Relaxed structures: Pd3AgCu2Sn2

Biaxial strain was applied to Pd3AgCu2Sn2 in the (001) plane. Positive strain is tensile. Indices refer to the conventional cell of the ordered crystal (Pm). The atoms and the rest of the lattice relaxed, so that the only stress is the imposed one.

Pd3AgCu2Sn2 (Pm), relaxed in r2SCAN (VASP):
{"group": "Pm", "cell": {"a": 4.938, "b": 4.52, "c": 5.689, "beta": 90.12}, "sites": [["Ag", "1a", 0.8349, 0, 0.7416], ["Cu", "1b", 0.1422, 0.5, 0.2625], ["Cu", "1b", 0.6895, 0.5, 0.9924], ["Pd", "1a", 0.3283, 0, 0.4931], ["Pd", "1a", 0.8314, 0, 0.2341], ["Pd", "1b", 0.1862, 0.5, 0.7777], ["Sn", "1a", 0.3316, 0, 0.0147], ["Sn", "1b", 0.6559, 0.5, 0.484]]}

Pd3AgCu2Sn2 (Pm), relaxed in WC (SIESTA):
{"group": "Pm", "cell": {"a": 4.899, "b": 4.512, "c": 5.666, "beta": 90.41}, "sites": [["Ag", "1a", 0.8321, 0, 0.7457], ["Cu", "1b", 0.1468, 0.5, 0.257], ["Cu", "1b", 0.6911, 0.5, 0.9941], ["Pd", "1a", 0.3246, 0, 0.4953], ["Pd", "1a", 0.833, 0, 0.238], ["Pd", "1b", 0.181, 0.5, 0.7715], ["Sn", "1a", 0.3329, 0, 0.0135], ["Sn", "1b", 0.6583, 0.5, 0.4848]]}

Pd3AgCu2Sn2 (Pm), -0.8% biaxial strain in the (001) plane, relaxed in PBE (VASP):
{"group": "Pm", "cell": {"a": 4.98, "b": 4.521, "c": 5.779, "beta": 90.06}, "sites": [["Ag", "1a", 0.8352, 0, 0.7412], ["Cu", "1b", 0.1407, 0.5, 0.2633], ["Cu", "1b", 0.6923, 0.5, 0.9917], ["Pd", "1a", 0.3264, 0, 0.4922], ["Pd", "1a", 0.8312, 0, 0.2339], ["Pd", "1b", 0.188, 0.5, 0.7787], ["Sn", "1a", 0.3326, 0, 0.0154], ["Sn", "1b", 0.6537, 0.5, 0.4837]]}

Pd3AgCu2Sn2 (Pm), -0.8% biaxial strain in the (001) plane, relaxed in WC (SIESTA):
{"group": "Pm", "cell": {"a": 4.857, "b": 4.477, "c": 5.726, "beta": 90.38}, "sites": [["Ag", "1a", 0.8291, 0, 0.7477], ["Cu", "1b", 0.1507, 0.5, 0.2545], ["Cu", "1b", 0.6911, 0.5, 0.9964], ["Pd", "1a", 0.3224, 0, 0.494], ["Pd", "1a", 0.8314, 0, 0.2383], ["Pd", "1b", 0.1825, 0.5, 0.7701], ["Sn", "1a", 0.3308, 0, 0.0138], ["Sn", "1b", 0.662, 0.5, 0.4853]]}

Pd3AgCu2Sn2 (Pm), +0.8% biaxial strain in the (001) plane, relaxed in PBE (VASP):
{"group": "Pm", "cell": {"a": 5.06, "b": 4.594, "c": 5.668, "beta": 90.05}, "sites": [["Ag", "1a", 0.841, 0, 0.7362], ["Cu", "1b", 0.1324, 0.5, 0.2708], ["Cu", "1b", 0.6942, 0.5, 0.9876], ["Pd", "1a", 0.3307, 0, 0.4944], ["Pd", "1a", 0.8335, 0, 0.2315], ["Pd", "1b", 0.1864, 0.5, 0.7828], ["Sn", "1a", 0.3354, 0, 0.0141], ["Sn", "1b", 0.6462, 0.5, 0.4825]]}

Pd3AgCu2Sn2 (Pm), +0.8% biaxial strain in the (001) plane, relaxed in WC (SIESTA):
{"group": "Pm", "cell": {"a": 4.936, "b": 4.549, "c": 5.613, "beta": 90.49}, "sites": [["Ag", "1a", 0.835, 0, 0.7441], ["Cu", "1b", 0.1429, 0.5, 0.26], ["Cu", "1b", 0.6911, 0.5, 0.9922], ["Pd", "1a", 0.3269, 0, 0.4961], ["Pd", "1a", 0.8346, 0, 0.2376], ["Pd", "1b", 0.1796, 0.5, 0.7725], ["Sn", "1a", 0.3346, 0, 0.0129], ["Sn", "1b", 0.6553, 0.5, 0.4847]]}

Pd3AgCu2Sn2 (Pm), +1.6% biaxial strain in the (001) plane, relaxed in PBE (VASP) (doubtful):
{"group": "Pm", "cell": {"a": 5.1, "b": 4.63, "c": 5.621, "beta": 90.16}, "sites": [["Ag", "1a", 0.8437, 0, 0.7343], ["Cu", "1b", 0.1282, 0.5, 0.274], ["Cu", "1b", 0.6963, 0.5, 0.9858], ["Pd", "1a", 0.3325, 0, 0.4955], ["Pd", "1a", 0.8341, 0, 0.2306], ["Pd", "1b", 0.1863, 0.5, 0.7842], ["Sn", "1a", 0.3361, 0, 0.0136], ["Sn", "1b", 0.6428, 0.5, 0.482]]}

Pd3AgCu2Sn2 (Pm), +1.6% biaxial strain in the (001) plane, relaxed in r2SCAN (VASP):
{"group": "Pm", "cell": {"a": 5.017, "b": 4.592, "c": 5.588, "beta": 90.2}, "sites": [["Ag", "1a", 0.8409, 0, 0.7363], ["Cu", "1b", 0.1324, 0.5, 0.2709], ["Cu", "1b", 0.694, 0.5, 0.9876], ["Pd", "1a", 0.3321, 0, 0.4951], ["Pd", "1a", 0.8329, 0, 0.2315], ["Pd", "1b", 0.1862, 0.5, 0.7823], ["Sn", "1a", 0.334, 0, 0.0137], ["Sn", "1b", 0.6476, 0.5, 0.4826]]}

Pd3AgCu2Sn2 (Pm), +1.6% biaxial strain in the (001) plane, relaxed in WC (SIESTA):
{"group": "Pm", "cell": {"a": 4.975, "b": 4.585, "c": 5.562, "beta": 90.58}, "sites": [["Ag", "1a", 0.8377, 0, 0.7423], ["Cu", "1b", 0.139, 0.5, 0.2623], ["Cu", "1b", 0.6922, 0.5, 0.9909], ["Pd", "1a", 0.3285, 0, 0.4971], ["Pd", "1a", 0.8358, 0, 0.237], ["Pd", "1b", 0.1787, 0.5, 0.7737], ["Sn", "1a", 0.3362, 0, 0.0123], ["Sn", "1b", 0.6521, 0.5, 0.4845]]}

Pd3AgCu2Sn2 (Pm), +1.6% biaxial strain in the (001) plane, other dimensions held, relaxed in PBE (VASP):
{"group": "Pm", "cell": {"a": 5.1, "b": 4.63, "c": 5.721, "beta": 90.03}, "sites": [["Ag", "1a", 0.843, 0, 0.7342], ["Cu", "1b", 0.1269, 0.5, 0.2739], ["Cu", "1b", 0.7, 0.5, 0.9854], ["Pd", "1a", 0.3302, 0, 0.4935], ["Pd", "1a", 0.8317, 0, 0.2299], ["Pd", "1b", 0.1916, 0.5, 0.7866], ["Sn", "1a", 0.3348, 0, 0.0153], ["Sn", "1b", 0.6418, 0.5, 0.4812]]}

Pd3AgCu2Sn2 (Pm), +1.6% biaxial strain in the (001) plane, other dimensions held, relaxed in WC (SIESTA):
{"group": "Pm", "cell": {"a": 4.975, "b": 4.585, "c": 5.667, "beta": 90.42}, "sites": [["Ag", "1a", 0.8359, 0, 0.7425], ["Cu", "1b", 0.1395, 0.5, 0.261], ["Cu", "1b", 0.6952, 0.5, 0.9915], ["Pd", "1a", 0.326, 0, 0.4957], ["Pd", "1a", 0.8336, 0, 0.2363], ["Pd", "1b", 0.1828, 0.5, 0.7754], ["Sn", "1a", 0.3342, 0, 0.0137], ["Sn", "1b", 0.653, 0.5, 0.484]]}
